Relaxed structures: WMoSe4

In WMoSe4, every Mo atom was replaced by Ti, V or Nb. Each began in the structure of WMoSe4, and the atoms and the lattice relaxed within its symmetry.

WNbSe4 (P-3m1), relaxed in PBE+D3(BJ) (VASP):
{"group": "P-3m1", "cell": {"a": 3.348, "c": 25.335}, "sites": [["Nb", "2d", "1/3", "2/3", 0.1254], ["Se", "2d", "1/3", "2/3", 0.3095], ["Se", "2d", "1/3", "2/3", 0.4406], ["Se", "2d", "1/3", "2/3", 0.8071], ["Se", "2d", "1/3", "2/3", 0.942], ["W", "2d", "1/3", "2/3", 0.6249]]}

WVSe4 (P-3m1), held on the lattice of WMoSe4, spin-polarized, relaxed in PBE+D3(BJ) (VASP):
{"group": "P-3m1", "cell": {"a": 3.28, "c": 25.528}, "sites": [["Se", "2d", "1/3", "2/3", 0.307], ["Se", "2d", "1/3", "2/3", 0.4393], ["Se", "2d", "1/3", "2/3", 0.8141], ["Se", "2d", "1/3", "2/3", 0.9396], ["V", "2d", "1/3", "2/3", 0.1231], ["W", "2d", "1/3", "2/3", 0.6268]]}
